Crystal record: Ti4NiP (P4/mcc)

The starting structure is that of Hf4NiP (P4/mcc), with Hf replaced by Ti.

How was it computed?
PBEsol: plane-wave DFT (Quantum ESPRESSO), gave the structure
PET-OMat-S: machine-learned potential, relaxed for itself

Computing times, on virtual CPUs of a shared server
Method | k-points | One run
PBEsol (Quantum ESPRESSO) | 6×6×7 | 3.9 min on 8 CPUs
PET-OMat-S | n/a | under 1 s on 1 CPU
One run is the wall time to compute the 12-atom cell from scratch, at fixed geometry with those k-points, plus any analysis of its bands, orbitals and charges, which differs between methods.

The properties listed below are for a state with no moment on Ni. The formation energy's elemental references include orthorhombic P. The density of states is a broadened average over interpolated bands, and can be 20% or more from the value at the Fermi level itself. The k-mesh alone can make changes of about 3% in the density of states, so its trend here is hardly resolved.

Where are the atoms?
{"space_group": "P4/mcc (No. 124)", "abc_angstrom": [5.928, 5.928, 4.885], "angles": [90, 90, 90], "sites": [["P", "2c", 0.5, 0.5, 0.25], ["Ti", "8m", 0.1573, 0.3426, 0], ["Ni", "2a", 0, 0, 0.25]]}

What does the calculation predict?
Formation energy (eV/atom): PBEsol gives −0.670, PET-OMat-S gives −0.627
Volume per atom (Å³): PBEsol gives 14.30, PET-OMat-S gives 14.73
Bulk modulus (GPa): PET-OMat-S gives 142
Density of states within 0.4 eV of E_F (states/eV per atom): PBEsol gives 1.02

It has no band gap in PBEsol, and the states at the Fermi level are mainly Ti d.

What is known of its stability?
At 0 K, PET-OMat-S finds no imaginary vibration in a supercell of 24 atoms.